PbCdSn2TeSe3 (C2)

This crystal was built from PbCdSn2Se4 (Pmmm; itself made from PbSnTe2 by substitution) by replacing 25% of the Se by Te in an ordered pattern, then rearranging the Cd and Sn atoms into a pattern of space group C2.

How was it computed?
The geometry is from r2SCAN (VASP, 450 eV cutoff) under symmetry constraints. Single-point runs followed with the hybrid HSE06 (VASP). Values from PBEsol (VASP) follow a separate relaxation.

Computing times, on virtual CPUs of a shared Intel Xeon server
Method | k-points | One run
r2SCAN (VASP) | 4×4×4 | not given
r2SCAN (GPAW) | 4×4×4 | 26 min on 8 CPUs
PBEsol (VASP) | 4×4×4 | not given
mBEEF (VASP) | 4×4×4 | not given
HSE06 (VASP) | 4×4×4 | not given
One run is the wall time to compute the 16-atom cell from scratch, at fixed geometry with those k-points, plus any analysis of its bands, orbitals and charges, which differs between methods. HSE06 (VASP) takes its exact exchange from every second k-point along each axis.

The HSE06 k-mesh misses a band edge, which was reached by a step of 0.52 eV along the r2SCAN bands. Spin-orbit coupling is left out of the properties listed below, though the crystal holds Pb and Te.

Where are the atoms?
The crystal is monoclinic (C2). Its primitive cell in POSCAR format:
PbCdSn2TeSe3
1.0
-4.2947 6.0576 0
-4.3163 -6.073 0
4.3055 0.0077 8.6194
Te Se Cd Sn Pb
2 6 2 4 2
Direct
0.2385 0.7581 0.0126
0.7741 0.2545 0.0126
0.876 0.8734 0.2452
0.3692 0.3717 0.2452
0.4848 0.985 0.499
0.0141 0.514 0.499
0.1299 0.1309 0.762
0.6321 0.6312 0.762
0.9937 0.9937 0.9874
0.1317 0.6317 0.2633
0.4962 0.4962 0.9924
0.6303 0.1303 0.2605
0.3689 0.8689 0.7378
0.8714 0.3714 0.7428
0.2445 0.2445 0.489
0.7445 0.7445 0.489

What is known of its stability?
At 0 K, the machine-learned potential MACE-MPA-0 finds it unstable, with imaginary vibration at the zone centre (down to 44i cm⁻¹).

What does the calculation predict?
Band gap (eV): r2SCAN gives 0.23, HSE06 gives 0.50, PBEsol gives 0.00
Formation energy (eV/atom): r2SCAN gives −0.473, PBEsol gives −0.414
Volume per atom (Å³): r2SCAN gives 28.14, PBEsol gives 27.09